Relaxed structures: Co4SiGe

The amount of Fe in Co4SiGe was varied, by putting it in place of one Co atom (next to 8 Co, 3 Ge and 2 Si) in cells of 24 and 12 atoms. In each cell the atoms and the lattice relaxed.

Fe substituting for Co (next to 8 Co, 3 Ge and 2 Si) in Co4SiGe (Pmc21), 6.25% Fe, spin-polarized, relaxed in PBEsol (VASP):
24
Lattice="-3.7174 0.0091 -4.8873 3.7174 0.0091 -4.8873 0 -7.0705 0.0132" pbc="T T T"
Co -0.015 -0.205 -9.56
Co -0.009 -4.79 -8.951
Si 0 -2.51 -8.781
Co 0.017 -6.822 -7.091
Co -0.009 -2.245 -6.502
Si -0.016 -4.511 -6.344
Ge 1.859 -1.051 -5.858
Ge -1.859 -1.008 -5.853
Co -1.859 -5.706 -5.757
Fe 1.859 -5.714 -5.743
Co -1.859 -3.319 -5.058
Co 1.859 -3.349 -5.07
Co 0.015 -0.214 -4.672
Co 0.009 -4.799 -4.064
Si 0 -2.519 -3.894
Ge -1.859 -6.039 -3.435
Ge 1.859 -6.048 -3.383
Co 1.859 -1.352 -3.3
Co -1.859 -1.345 -3.303
Co -1.859 -3.747 -2.62
Co 1.859 -3.729 -2.624
Co -0.017 -6.831 -2.204
Co 0.009 -2.254 -1.615
Si 0.016 -4.52 -1.456

Fe substituting for Co (next to 8 Co, 3 Ge and 2 Si) in Co4SiGe (Pmc21), 12.5% Fe, spin-polarized, relaxed in PBEsol (VASP):
12
Lattice="-3.7201 0 0 0 0.015 -4.8901 0 -7.0792 0.0218" pbc="T T T"
Co 0 -0.203 -4.674
Co 0 -4.802 -4.072
Si 0 -2.517 -3.893
Ge -1.86 -6.048 -3.398
Co -1.86 -1.347 -3.297
Co -1.86 -3.742 -2.624
Co 0 -6.83 -2.186
Co 0 -2.249 -1.614
Si 0 -4.509 -1.46
Ge -1.86 -1.052 -0.958
Fe -1.86 -5.729 -0.857
Co -1.86 -3.358 -0.176
